Relaxed structures: C6H6BFO2

Biaxial strain was applied to C6H6BFO2 in the (010) plane. Positive strain is tensile. The atoms and the rest of the lattice relaxed, so that the only stress is the imposed one.

C6H6BFO2 (P21/c), relaxed in HSE06+D3 (VASP):
{"group": "P2_1/c", "cell": {"a": 5.625, "b": 4.961, "c": 22.057, "beta": 90.08}, "sites": [["B", "4e", 0.2812, 0.0018, 0.0598], ["C", "4e", 0.1725, 0.1807, 0.8452], ["C", "4e", 0.1758, 0.5036, 0.2985], ["C", "4e", 0.3407, 0.1849, 0.8906], ["C", "4e", 0.3568, 0.6931, 0.2976], ["C", "4e", 0.4733, 0.1966, 0.1568], ["C", "4e", 0.4784, 0.0081, 0.1097], ["F", "4e", 0.0034, 0.6323, 0.1543], ["H", "4e", 0.0411, 0.003, 0.7635], ["H", "4e", 0.1022, 0.7247, 0.502], ["H", "4e", 0.2056, 0.0973, 0.5536], ["H", "4e", 0.3305, 0.163, 0.4257], ["H", "4e", 0.3334, 0.1537, 0.6584], ["H", "4e", 0.3657, 0.662, 0.761], ["O", "4e", 0.1516, 0.2224, 0.0427], ["O", "4e", 0.2312, 0.7369, 0.532]]}

C6H6BFO2 (P21/c), relaxed in rVV10 (our DFT code):
{"group": "P2_1/c", "cell": {"a": 5.559, "b": 4.995, "c": 21.632, "beta": 91.77}, "sites": [["B", "4e", 0.2851, 0.503, 0.4399], ["C", "4e", 0.1673, 0.6864, 0.6553], ["C", "4e", 0.168, 0.0008, 0.2028], ["C", "4e", 0.3368, 0.6898, 0.6096], ["C", "4e", 0.349, 0.1951, 0.2041], ["C", "4e", 0.4796, 0.7, 0.3419], ["C", "4e", 0.4824, 0.5083, 0.3897], ["F", "4e", 0.01, 0.1204, 0.3457], ["H", "4e", 0.0325, 0.507, 0.738], ["H", "4e", 0.1071, 0.2235, 0.9991], ["H", "4e", 0.2062, 0.5959, 0.9452], ["H", "4e", 0.3279, 0.6564, 0.0739], ["H", "4e", 0.3399, 0.647, 0.8398], ["H", "4e", 0.3569, 0.1577, 0.7413], ["O", "4e", 0.1512, 0.7233, 0.4566], ["O", "4e", 0.2381, 0.2363, 0.9688]]}

C6H6BFO2 (P21/c), relaxed in r2SCAN+D3(BJ) (our DFT code):
{"group": "P2_1/c", "cell": {"a": 5.544, "b": 4.99, "c": 21.506, "beta": 91.72}, "sites": [["B", "4e", 0.2838, 0.5018, 0.4398], ["C", "4e", 0.1681, 0.001, 0.2024], ["C", "4e", 0.1682, 0.6861, 0.6551], ["C", "4e", 0.3386, 0.6898, 0.6097], ["C", "4e", 0.3485, 0.1941, 0.2038], ["C", "4e", 0.4796, 0.6985, 0.3418], ["C", "4e", 0.4814, 0.5073, 0.3895], ["F", "4e", 0.007, 0.1244, 0.3461], ["H", "4e", 0.032, 0.5065, 0.7373], ["H", "4e", 0.109, 0.2224, 0.9989], ["H", "4e", 0.2043, 0.6021, 0.9438], ["H", "4e", 0.3306, 0.6567, 0.0741], ["H", "4e", 0.3404, 0.6493, 0.8397], ["H", "4e", 0.3557, 0.1593, 0.741], ["O", "4e", 0.15, 0.7206, 0.4559], ["O", "4e", 0.2384, 0.2352, 0.9688]]}

C6H6BFO2 (P21/c), -1% biaxial strain in the (010) plane, relaxed in HSE06+D3 (VASP):
{"group": "P2_1/c", "cell": {"a": 5.563, "b": 4.98, "c": 21.827, "beta": 90.11}, "sites": [["B", "4e", 0.2834, 0.0003, 0.0598], ["C", "4e", 0.1665, 0.1894, 0.8446], ["C", "4e", 0.1683, 0.0071, 0.7971], ["C", "4e", 0.3367, 0.1906, 0.8904], ["C", "4e", 0.3497, 0.6834, 0.2959], ["C", "4e", 0.4789, 0.1906, 0.158], ["C", "4e", 0.4825, 0.004, 0.1102], ["F", "4e", 0.0097, 0.6225, 0.1545], ["H", "4e", 0.0324, 0.0163, 0.7617], ["H", "4e", 0.1012, 0.7248, 0.5014], ["H", "4e", 0.2085, 0.0995, 0.5541], ["H", "4e", 0.3282, 0.1587, 0.4261], ["H", "4e", 0.3387, 0.159, 0.6599], ["H", "4e", 0.3581, 0.6742, 0.7584], ["O", "4e", 0.1535, 0.2215, 0.0428], ["O", "4e", 0.2324, 0.7369, 0.5316]]}

C6H6BFO2 (P21/c), -1% biaxial strain in the (010) plane, relaxed in rVV10 (our DFT code):
{"group": "P2_1/c", "cell": {"a": 5.502, "b": 5.017, "c": 21.418, "beta": 91.79}, "sites": [["B", "4e", 0.2862, 0.5008, 0.4399], ["C", "4e", 0.1619, 0.5071, 0.704], ["C", "4e", 0.1627, 0.6931, 0.656], ["C", "4e", 0.3343, 0.695, 0.61], ["C", "4e", 0.3435, 0.1877, 0.2055], ["C", "4e", 0.4835, 0.6949, 0.3409], ["C", "4e", 0.485, 0.5042, 0.3892], ["F", "4e", 0.0152, 0.113, 0.3453], ["H", "4e", 0.0251, 0.5164, 0.7394], ["H", "4e", 0.1054, 0.2243, 0.9996], ["H", "4e", 0.2085, 0.599, 0.9447], ["H", "4e", 0.327, 0.6521, 0.0739], ["H", "4e", 0.3436, 0.6516, 0.8388], ["H", "4e", 0.3509, 0.1666, 0.7432], ["O", "4e", 0.1524, 0.7218, 0.4565], ["O", "4e", 0.2383, 0.237, 0.9692]]}

C6H6BFO2 (P21/c), -1% biaxial strain in the (010) plane, relaxed in r2SCAN+D3(BJ) (our DFT code):
{"group": "P2_1/c", "cell": {"a": 5.499, "b": 5.011, "c": 21.253, "beta": 91.73}, "sites": [["B", "4e", 0.2848, 0.0009, 0.9398], ["C", "4e", 0.1627, 0.5071, 0.7037], ["C", "4e", 0.1642, 0.6929, 0.6557], ["C", "4e", 0.3364, 0.6951, 0.6099], ["C", "4e", 0.3434, 0.1864, 0.2054], ["C", "4e", 0.4834, 0.693, 0.3408], ["C", "4e", 0.4839, 0.5029, 0.3891], ["F", "4e", 0.0114, 0.1172, 0.3458], ["H", "4e", 0.0255, 0.516, 0.7389], ["H", "4e", 0.1074, 0.2232, 0.9996], ["H", "4e", 0.2062, 0.6057, 0.9431], ["H", "4e", 0.33, 0.6522, 0.0739], ["H", "4e", 0.3441, 0.6544, 0.8385], ["H", "4e", 0.3502, 0.1686, 0.7432], ["O", "4e", 0.1508, 0.7185, 0.4557], ["O", "4e", 0.2386, 0.2362, 0.9693]]}

C6H6BFO2 (P21/c), +1% biaxial strain in the (010) plane, relaxed in HSE06+D3 (VASP):
{"group": "P2_1/c", "cell": {"a": 5.676, "b": 4.945, "c": 22.268, "beta": 90.11}, "sites": [["B", "4e", 0.2796, 0.001, 0.0598], ["C", "4e", 0.1775, 0.1805, 0.846], ["C", "4e", 0.1815, 0.5042, 0.2997], ["C", "4e", 0.3441, 0.1849, 0.8911], ["C", "4e", 0.3616, 0.6934, 0.2988], ["C", "4e", 0.4697, 0.1961, 0.156], ["C", "4e", 0.4755, 0.0074, 0.1093], ["F", "4e", 0.0023, 0.133, 0.3466], ["H", "4e", 0.0478, 0.002, 0.765], ["H", "4e", 0.1025, 0.7251, 0.5023], ["H", "4e", 0.2037, 0.0969, 0.5534], ["H", "4e", 0.3305, 0.1544, 0.6577], ["H", "4e", 0.333, 0.1629, 0.426], ["H", "4e", 0.3707, 0.6611, 0.7626], ["O", "4e", 0.1504, 0.2217, 0.0428], ["O", "4e", 0.2298, 0.7384, 0.5321]]}

C6H6BFO2 (P21/c), +1% biaxial strain in the (010) plane, relaxed in rVV10 (our DFT code):
{"group": "P2_1/c", "cell": {"a": 5.613, "b": 4.978, "c": 21.851, "beta": 91.79}, "sites": [["B", "4e", 0.283, 0.5016, 0.4399], ["C", "4e", 0.1733, 0.6858, 0.6546], ["C", "4e", 0.175, 0.0021, 0.2016], ["C", "4e", 0.3409, 0.6899, 0.6092], ["C", "4e", 0.3552, 0.196, 0.2028], ["C", "4e", 0.4749, 0.6997, 0.3427], ["C", "4e", 0.4786, 0.5074, 0.3901], ["F", "4e", 0.0031, 0.1212, 0.3463], ["H", "4e", 0.0408, 0.5051, 0.7365], ["H", "4e", 0.1069, 0.2243, 0.9986], ["H", "4e", 0.2042, 0.5962, 0.9455], ["H", "4e", 0.3309, 0.6559, 0.0739], ["H", "4e", 0.3357, 0.6477, 0.8407], ["H", "4e", 0.3633, 0.1558, 0.7395], ["O", "4e", 0.1499, 0.722, 0.4565], ["O", "4e", 0.2361, 0.2386, 0.9686]]}

C6H6BFO2 (P21/c), +1% biaxial strain in the (010) plane, relaxed in r2SCAN+D3(BJ) (our DFT code):
{"group": "P2_1/c", "cell": {"a": 5.611, "b": 4.972, "c": 21.682, "beta": 91.73}, "sites": [["B", "4e", 0.2816, 0.5002, 0.4398], ["C", "4e", 0.1748, 0.6859, 0.6542], ["C", "4e", 0.1753, 0.002, 0.2011], ["C", "4e", 0.3432, 0.6903, 0.6091], ["C", "4e", 0.3542, 0.1951, 0.2025], ["C", "4e", 0.4754, 0.6983, 0.3427], ["C", "4e", 0.4776, 0.5063, 0.39], ["F", "4e", 0.0011, 0.6246, 0.153], ["H", "4e", 0.0404, 0.5048, 0.7357], ["H", "4e", 0.1088, 0.2238, 0.9984], ["H", "4e", 0.2025, 0.6025, 0.9441], ["H", "4e", 0.3347, 0.6556, 0.0738], ["H", "4e", 0.3373, 0.6495, 0.8406], ["H", "4e", 0.3612, 0.1572, 0.7392], ["O", "4e", 0.1488, 0.7191, 0.4559], ["O", "4e", 0.2362, 0.2379, 0.9685]]}

C6H6BFO2 (P21/c), +2% biaxial strain in the (010) plane, relaxed in HSE06+D3 (VASP):
{"group": "P2_1/c", "cell": {"a": 5.732, "b": 4.928, "c": 22.489, "beta": 90.11}, "sites": [["B", "4e", 0.2782, 0.0018, 0.0594], ["C", "4e", 0.1829, 0.1771, 0.8472], ["C", "4e", 0.1883, 0.5074, 0.3011], ["C", "4e", 0.3475, 0.1821, 0.8919], ["C", "4e", 0.368, 0.6957, 0.3003], ["C", "4e", 0.4651, 0.1974, 0.155], ["C", "4e", 0.4722, 0.009, 0.1086], ["F", "4e", 0.0081, 0.1374, 0.3478], ["H", "4e", 0.056, 0.5017, 0.2667], ["H", "4e", 0.1035, 0.725, 0.5025], ["H", "4e", 0.2021, 0.0953, 0.5527], ["H", "4e", 0.3261, 0.1538, 0.6567], ["H", "4e", 0.3351, 0.166, 0.4266], ["H", "4e", 0.3778, 0.6587, 0.7643], ["O", "4e", 0.1495, 0.2223, 0.0425], ["O", "4e", 0.2293, 0.7387, 0.532]]}

C6H6BFO2 (P21/c), +2% biaxial strain in the (010) plane, relaxed in rVV10 (our DFT code):
{"group": "P2_1/c", "cell": {"a": 5.669, "b": 4.96, "c": 22.067, "beta": 91.79}, "sites": [["B", "4e", 0.2807, 0.5012, 0.44], ["C", "4e", 0.1792, 0.6828, 0.6537], ["C", "4e", 0.1824, 0.0059, 0.2002], ["C", "4e", 0.3449, 0.6883, 0.6087], ["C", "4e", 0.362, 0.1991, 0.2013], ["C", "4e", 0.4696, 0.7009, 0.3437], ["C", "4e", 0.4747, 0.508, 0.3907], ["F", "4e", 0.0034, 0.6249, 0.1529], ["H", "4e", 0.0493, 0.0001, 0.2348], ["H", "4e", 0.1071, 0.2249, 0.9983], ["H", "4e", 0.2018, 0.5956, 0.9458], ["H", "4e", 0.3307, 0.6471, 0.8418], ["H", "4e", 0.3336, 0.6571, 0.0736], ["H", "4e", 0.3708, 0.1518, 0.7375], ["O", "4e", 0.1481, 0.7216, 0.4566], ["O", "4e", 0.2345, 0.2399, 0.9685]]}

C6H6BFO2 (P21/c), +2% biaxial strain in the (010) plane, relaxed in r2SCAN+D3(BJ) (our DFT code):
{"group": "P2_1/c", "cell": {"a": 5.666, "b": 4.955, "c": 21.897, "beta": 91.73}, "sites": [["B", "4e", 0.2795, 0.5004, 0.4399], ["C", "4e", 0.1805, 0.6814, 0.6532], ["C", "4e", 0.1823, 0.0075, 0.1996], ["C", "4e", 0.3472, 0.6874, 0.6085], ["C", "4e", 0.3607, 0.1998, 0.2009], ["C", "4e", 0.4703, 0.7008, 0.3438], ["C", "4e", 0.4738, 0.5079, 0.3907], ["F", "4e", 0.0073, 0.6299, 0.1522], ["H", "4e", 0.0484, 0.0021, 0.2339], ["H", "4e", 0.1092, 0.2242, 0.9981], ["H", "4e", 0.2001, 0.6015, 0.9445], ["H", "4e", 0.3325, 0.6477, 0.8418], ["H", "4e", 0.3374, 0.6578, 0.0736], ["H", "4e", 0.3682, 0.1515, 0.7371], ["O", "4e", 0.1471, 0.7191, 0.456], ["O", "4e", 0.2349, 0.2387, 0.9684]]}

C6H6BFO2 (P21/c), +2% biaxial strain in the (010) plane, other dimensions held, relaxed in HSE06+D3 (VASP):
{"group": "P2_1/c", "cell": {"a": 5.732, "b": 4.961, "c": 22.489, "beta": 90.11}, "sites": [["B", "4e", 0.2774, 0.0009, 0.0598], ["C", "4e", 0.1839, 0.1765, 0.8467], ["C", "4e", 0.1887, 0.5082, 0.3009], ["C", "4e", 0.3487, 0.1822, 0.8914], ["C", "4e", 0.3677, 0.6962, 0.3003], ["C", "4e", 0.4654, 0.1973, 0.1549], ["C", "4e", 0.4717, 0.0085, 0.1088], ["F", "4e", 0.01, 0.1382, 0.347], ["H", "4e", 0.0564, 0.5031, 0.2665], ["H", "4e", 0.1018, 0.725, 0.503], ["H", "4e", 0.2024, 0.0986, 0.5532], ["H", "4e", 0.327, 0.1541, 0.6565], ["H", "4e", 0.3368, 0.1659, 0.4258], ["H", "4e", 0.377, 0.6579, 0.7646], ["O", "4e", 0.1501, 0.2208, 0.0426], ["O", "4e", 0.2272, 0.7384, 0.5327]]}

C6H6BFO2 (P21/c), +2% biaxial strain in the (010) plane, other dimensions held, relaxed in rVV10 (our DFT code):
{"group": "P2_1/c", "cell": {"a": 5.669, "b": 4.995, "c": 22.067, "beta": 91.79}, "sites": [["B", "4e", 0.2802, 0.5007, 0.4399], ["C", "4e", 0.1805, 0.6829, 0.6541], ["C", "4e", 0.183, 0.0053, 0.2005], ["C", "4e", 0.3463, 0.6883, 0.6091], ["C", "4e", 0.3619, 0.1982, 0.2013], ["C", "4e", 0.4698, 0.7001, 0.3438], ["C", "4e", 0.4742, 0.5075, 0.3906], ["F", "4e", 0.0055, 0.6252, 0.1535], ["H", "4e", 0.0502, 0.5005, 0.7351], ["H", "4e", 0.1051, 0.2247, 0.9978], ["H", "4e", 0.203, 0.5983, 0.9458], ["H", "4e", 0.3316, 0.6482, 0.8419], ["H", "4e", 0.3356, 0.6575, 0.0742], ["H", "4e", 0.3701, 0.1532, 0.7374], ["O", "4e", 0.1495, 0.7206, 0.4569], ["O", "4e", 0.2324, 0.2393, 0.9679]]}

C6H6BFO2 (P21/c), +2% biaxial strain in the (010) plane, other dimensions held, relaxed in r2SCAN+D3(BJ) (our DFT code):
{"group": "P2_1/c", "cell": {"a": 5.666, "b": 4.991, "c": 21.897, "beta": 91.73}, "sites": [["B", "4e", 0.2788, 0.0003, 0.9398], ["C", "4e", 0.182, 0.6822, 0.6536], ["C", "4e", 0.183, 0.0063, 0.1999], ["C", "4e", 0.3488, 0.688, 0.6089], ["C", "4e", 0.3606, 0.1983, 0.2009], ["C", "4e", 0.4705, 0.6996, 0.3439], ["C", "4e", 0.4732, 0.5071, 0.3905], ["F", "4e", 0.0097, 0.6295, 0.1528], ["H", "4e", 0.0494, 0.0008, 0.2341], ["H", "4e", 0.1072, 0.2239, 0.9976], ["H", "4e", 0.2011, 0.6044, 0.9444], ["H", "4e", 0.3334, 0.6491, 0.8419], ["H", "4e", 0.3396, 0.6577, 0.0742], ["H", "4e", 0.3674, 0.1533, 0.737], ["O", "4e", 0.1482, 0.7179, 0.4562], ["O", "4e", 0.2327, 0.2382, 0.9678]]}
